Relaxed structures: BaSb2

A uniaxial stress strained BaSb2 along [010]. Positive strain is tensile. The atoms and the rest of the lattice relaxed, so that the only stress is the imposed one.

BaSb2 (P21/m), unstable to distortion according to a learned potential, relaxed in PBE (VASP):
{"group": "P2_1/m", "cell": {"a": 5.251, "b": 4.46, "c": 9.503, "beta": 101.36}, "sites": [["Ba", "2e", 0.4164, 0.75, 0.2866], ["Sb", "2e", 0.0437, 0.75, 0.6046], ["Sb", "2e", 0.1688, 0.25, 0.9771]]}

BaSb2 (P21/m), -3% uniaxial strain along [010], relaxed in PBE (VASP):
{"group": "P2_1/m", "cell": {"a": 5.297, "b": 4.327, "c": 9.609, "beta": 100.63}, "sites": [["Ba", "2e", 0.4074, 0.75, 0.2839], ["Sb", "2e", 0.053, 0.75, 0.605], ["Sb", "2e", 0.1711, 0.25, 0.9762]]}

BaSb2 (P21/m), -1.5% uniaxial strain along [010], relaxed in PBE (VASP):
{"group": "P2_1/m", "cell": {"a": 5.274, "b": 4.393, "c": 9.551, "beta": 101.17}, "sites": [["Ba", "2e", 0.4135, 0.75, 0.2854], ["Sb", "2e", 0.0466, 0.75, 0.605], ["Sb", "2e", 0.1698, 0.25, 0.9766]]}

BaSb2 (P21/m), +1.5% uniaxial strain along [010], relaxed in PBE (VASP):
{"group": "P2_1/m", "cell": {"a": 5.225, "b": 4.527, "c": 9.466, "beta": 101.44}, "sites": [["Ba", "2e", 0.418, 0.75, 0.2876], ["Sb", "2e", 0.0421, 0.75, 0.6038], ["Sb", "2e", 0.1681, 0.25, 0.9777]]}

BaSb2 (P21/m), +3% uniaxial strain along [010], relaxed in PBE (VASP):
{"group": "P2_1/m", "cell": {"a": 5.192, "b": 4.594, "c": 9.453, "beta": 101.49}, "sites": [["Ba", "2e", 0.4192, 0.75, 0.2881], ["Sb", "2e", 0.0406, 0.75, 0.6026], ["Sb", "2e", 0.1681, 0.25, 0.9787]]}

BaSb2 (P21/m), +3% uniaxial strain along [010], other dimensions held, relaxed in PBE (VASP):
{"group": "P2_1/m", "cell": {"a": 5.25, "b": 4.594, "c": 9.504, "beta": 101.36}, "sites": [["Ba", "2e", 0.4183, 0.75, 0.2873], ["Sb", "2e", 0.0413, 0.75, 0.6023], ["Sb", "2e", 0.1656, 0.25, 0.9778]]}
